Relaxed structures: Pb6S5Se

The amount of Cu in Pb6S5Se was varied, by putting it in place of one Pb atom (site 3 of 3) in cells of 36 and 12 atoms. In each cell the atoms and the lattice relaxed.

Cu substituting for Pb (site 3 of 3) in Pb6S5Se (P-3m1), 5.56% Cu, spin-polarized, relaxed in PBE (VASP):
{"group": "P31m", "cell": {"a": 7.328, "c": 21.098}, "sites": [["Cu", "1a", 0, 0, 0.3511], ["Pb", "1a", 0, 0, 0.9164], ["Pb", "2b", "1/3", "2/3", 0.4136], ["Pb", "2b", "1/3", "2/3", 0.9166], ["Pb", "3c", 0, 0.3337, 0.5841], ["Pb", "3c", 0, 0.3357, 0.082], ["Pb", "3c", 0, 0.6663, 0.2478], ["Pb", "3c", 0, 0.6676, 0.7507], ["S", "1a", 0, 0, 0.1714], ["S", "1a", 0, 0, 0.6773], ["S", "2b", "1/3", "2/3", 0.1676], ["S", "2b", "1/3", "2/3", 0.6725], ["S", "3c", 0, 0.3114, 0.3369], ["S", "3c", 0, 0.332, 0.8391], ["S", "3c", 0, 0.6649, 0.0039], ["Se", "3c", 0, 0.6599, 0.5031]]}

Cu substituting for Pb (site 3 of 3) in Pb6S5Se (P-3m1), 16.7% Cu, relaxed in PBE (VASP):
12
Lattice="-2.0788 3.6122 0.2124 -2.0788 -3.6122 -0.2124 0 1.1969 21.1126" pbc="T T T"
S -2.093 -3.311 -0.079
Pb -2.093 1.421 1.763
S -2.093 -1.107 3.632
Pb -2.093 3.626 5.492
S -2.093 1.097 7.335
Pb -2.093 -1.392 8.795
Se -2.093 3.277 11.284
Cu -2.093 0.827 11.786
S -2.093 0.697 14.049
Pb -2.093 -1.792 15.347
S -2.093 2.904 17.74
Pb -2.093 0.41 19.134
